Relaxed structures: Ge3Si3N8

In Ge3Si3N8, a fraction x of the Si atoms was replaced by Sn. Every composition used one cell of 14 atoms with 3 of these sites, and the atoms and the lattice relaxed.

Ge3SnSi2N8 (Pm), relaxed in PBEsol:
{"group": "Pm", "cell": {"a": 8.034, "b": 3.078, "c": 8.061, "beta": 119.51}, "sites": [["Ge", "1a", 0.4024, 0, 0.1684], ["Ge", "1a", 0.7771, 0, 0.5925], ["Ge", "1a", 0.8388, 0, 0.2462], ["N", "1a", 0.0422, 0, 0.7021], ["N", "1a", 0.2991, 0, 0.3375], ["N", "1a", 0.6665, 0, 0.3331], ["N", "1a", 0.667, 0, 0.9965], ["N", "1b", 0.3049, 0.5, 0.6468], ["N", "1b", 0.3193, 0.5, 0.0151], ["N", "1b", 0.7128, 0.5, 0.6664], ["N", "1b", 0.9826, 0.5, 0.3016], ["Si", "1b", 0.1702, 0.5, 0.7627], ["Si", "1b", 0.2301, 0.5, 0.4042], ["Sn", "1b", 0.5869, 0.5, 0.8268]]}

Ge3Sn2SiN8 (Pm), relaxed in PBEsol:
{"group": "Pm", "cell": {"a": 8.118, "b": 3.16, "c": 8.13, "beta": 117.5}, "sites": [["Ge", "1a", 0.4257, 0, 0.2581], ["Ge", "1a", 0.7551, 0, 0.1493], ["Ge", "1a", 0.8186, 0, 0.5813], ["N", "1a", 0.0081, 0, 0.2829], ["N", "1a", 0.2807, 0, 0.0079], ["N", "1a", 0.6697, 0, 0.7046], ["N", "1a", 0.6735, 0, 0.3266], ["N", "1b", 0.3554, 0.5, 0.6813], ["N", "1b", 0.3778, 0.5, 0.3435], ["N", "1b", 0.6825, 0.5, 0.0063], ["N", "1b", 0.9606, 0.5, 0.6397], ["Si", "1b", 0.595, 0.5, 0.7615], ["Sn", "1b", 0.164, 0.5, 0.4095], ["Sn", "1b", 0.2333, 0.5, 0.8475]]}

Ge3Sn3N8 (P-6), relaxed in PBEsol:
{"group": "P-6", "cell": {"a": 8.414, "c": 3.245}, "sites": [["Ge", "3j", 0.4199, 0.2563, 0], ["N", "1d", "1/3", "2/3", 0.5], ["N", "1e", "2/3", "1/3", 0], ["N", "3j", 0.2872, 0.0041, 0], ["N", "3k", 0.3656, 0.3353, 0.5], ["Sn", "3k", 0.1524, 0.3947, 0.5]]}
